Relaxed structures: SbSeS

Hydrostatic pressure was applied to SbSeS. The atoms and the lattice relaxed at each pressure.

SbSeS (C2/m), at 0.5 GPa, relaxed in PBE+D3(BJ) (VASP):
{"group": "C2/m", "cell": {"a": 15.793, "b": 3.966, "c": 11.258, "beta": 126.07}, "sites": [["S", "4i", 0.0778, 0, 0.0387], ["S", "4i", 0.2132, 0, 0.8509], ["Sb", "4i", 0.1147, 0.5, 0.8985], ["Sb", "4i", 0.1943, 0.5, 0.5939], ["Se", "4i", 0.0337, 0, 0.4289], ["Se", "4i", 0.1553, 0.5, 0.331]]}

SbSeS (C2/m), at 1 GPa, relaxed in PBE+D3(BJ) (VASP):
{"group": "C2/m", "cell": {"a": 15.764, "b": 3.956, "c": 11.178, "beta": 126.27}, "sites": [["S", "4i", 0.0777, 0, 0.0377], ["S", "4i", 0.2136, 0, 0.8503], ["Sb", "4i", 0.1137, 0.5, 0.8957], ["Sb", "4i", 0.1953, 0.5, 0.5962], ["Se", "4i", 0.034, 0, 0.4288], ["Se", "4i", 0.1544, 0.5, 0.3298]]}

SbSeS (C2/m), at 1.5 GPa, relaxed in PBE+D3(BJ) (VASP):
{"group": "C2/m", "cell": {"a": 15.735, "b": 3.945, "c": 11.109, "beta": 126.43}, "sites": [["S", "4i", 0.0776, 0, 0.0369], ["S", "4i", 0.2138, 0, 0.8498], ["Sb", "4i", 0.1127, 0.5, 0.8933], ["Sb", "4i", 0.1963, 0.5, 0.5982], ["Se", "4i", 0.0342, 0, 0.4288], ["Se", "4i", 0.1537, 0.5, 0.3287]]}
